Relaxed structures: PbSb2Te4

Biaxial strain was applied to PbSb2Te4 in the (0001) plane. Positive strain is tensile. Indices refer to the conventional cell of the ordered crystal (R-3m). The atoms and the rest of the lattice relaxed, so that the only stress is the imposed one.

PbSb2Te4 (R-3m), +1.5% biaxial strain in the (0001) plane, relaxed in r2SCAN+rVV10 (VASP):
{"group": "R-3m", "cell": {"a": 4.433, "c": 41.641}, "sites": [["Pb", "3a", 0, 0, 0], ["Sb", "6c", 0, 0, 0.4267], ["Te", "6c", 0, 0, 0.1322], ["Te", "6c", 0, 0, 0.2861]]}

PbSb2Te4 (R-3m), +1.5% biaxial strain in the (0001) plane, relaxed in rev-vdW-DF2 (Quantum ESPRESSO):
{"group": "R-3m", "cell": {"a": 4.466, "c": 40.938}, "sites": [["Pb", "3a", 0, 0, 0], ["Sb", "6c", 0, 0, 0.4284], ["Te", "6c", 0, 0, 0.1349], ["Te", "6c", 0, 0, 0.2853]]}

PbSb2Te4 (R-3m), +1.5% biaxial strain in the (0001) plane, relaxed in LDA (CP2K):
{"group": "R-3m", "cell": {"a": 4.399, "c": 40.105}, "sites": [["Pb", "3a", 0, 0, 0], ["Sb", "6c", 0, 0, 0.4279], ["Te", "6c", 0, 0, 0.1352], ["Te", "6c", 0, 0, 0.2861]]}

PbSb2Te4 (R-3m), +3% biaxial strain in the (0001) plane, relaxed in r2SCAN+rVV10 (VASP):
{"group": "R-3m", "cell": {"a": 4.499, "c": 40.906}, "sites": [["Pb", "3a", 0, 0, 0], ["Sb", "6c", 0, 0, 0.4271], ["Te", "6c", 0, 0, 0.1326], ["Te", "6c", 0, 0, 0.286]]}

PbSb2Te4 (R-3m), +3% biaxial strain in the (0001) plane, relaxed in rev-vdW-DF2 (Quantum ESPRESSO):
{"group": "R-3m", "cell": {"a": 4.532, "c": 40.261}, "sites": [["Pb", "3a", 0, 0, 0], ["Sb", "6c", 0, 0, 0.4286], ["Te", "6c", 0, 0, 0.1351], ["Te", "6c", 0, 0, 0.2853]]}

PbSb2Te4 (R-3m), +3% biaxial strain in the (0001) plane, relaxed in LDA (CP2K):
{"group": "R-3m", "cell": {"a": 4.464, "c": 39.459}, "sites": [["Pb", "3a", 0, 0, 0], ["Sb", "6c", 0, 0, 0.4282], ["Te", "6c", 0, 0, 0.1354], ["Te", "6c", 0, 0, 0.2861]]}

PbSb2Te4 (R-3m), +4.5% biaxial strain in the (0001) plane, relaxed in r2SCAN+rVV10 (VASP):
{"group": "R-3m", "cell": {"a": 4.564, "c": 40.162}, "sites": [["Pb", "3a", 0, 0, 0], ["Sb", "6c", 0, 0, 0.4276], ["Te", "6c", 0, 0, 0.133], ["Te", "6c", 0, 0, 0.2858]]}

PbSb2Te4 (R-3m), +4.5% biaxial strain in the (0001) plane, relaxed in rev-vdW-DF2 (Quantum ESPRESSO):
{"group": "R-3m", "cell": {"a": 4.598, "c": 39.579}, "sites": [["Pb", "3a", 0, 0, 0], ["Sb", "6c", 0, 0, 0.429], ["Te", "6c", 0, 0, 0.1353], ["Te", "6c", 0, 0, 0.2852]]}

PbSb2Te4 (R-3m), +4.5% biaxial strain in the (0001) plane, relaxed in LDA (CP2K):
{"group": "R-3m", "cell": {"a": 4.529, "c": 38.819}, "sites": [["Pb", "3a", 0, 0, 0], ["Sb", "6c", 0, 0, 0.4284], ["Te", "6c", 0, 0, 0.1355], ["Te", "6c", 0, 0, 0.286]]}

PbSb2Te4 (R-3m), +4.5% biaxial strain in the (0001) plane, other dimensions held, relaxed in r2SCAN+rVV10 (VASP):
{"group": "R-3m", "cell": {"a": 4.564, "c": 42.387}, "sites": [["Pb", "3a", 0, 0, 0], ["Sb", "6c", 0, 0, 0.4243], ["Te", "6c", 0, 0, 0.128], ["Te", "6c", 0, 0, 0.2875]]}

PbSb2Te4 (R-3m), +4.5% biaxial strain in the (0001) plane, other dimensions held, relaxed in rev-vdW-DF2 (Quantum ESPRESSO):
{"group": "R-3m", "cell": {"a": 4.598, "c": 41.635}, "sites": [["Pb", "3a", 0, 0, 0], ["Sb", "6c", 0, 0, 0.4265], ["Te", "6c", 0, 0, 0.1314], ["Te", "6c", 0, 0, 0.2864]]}

PbSb2Te4 (R-3m), +4.5% biaxial strain in the (0001) plane, other dimensions held, relaxed in LDA (CP2K):
{"group": "R-3m", "cell": {"a": 4.529, "c": 40.754}, "sites": [["Pb", "3a", 0, 0, 0], ["Sb", "6c", 0, 0, 0.4264], ["Te", "6c", 0, 0, 0.1322], ["Te", "6c", 0, 0, 0.2869]]}
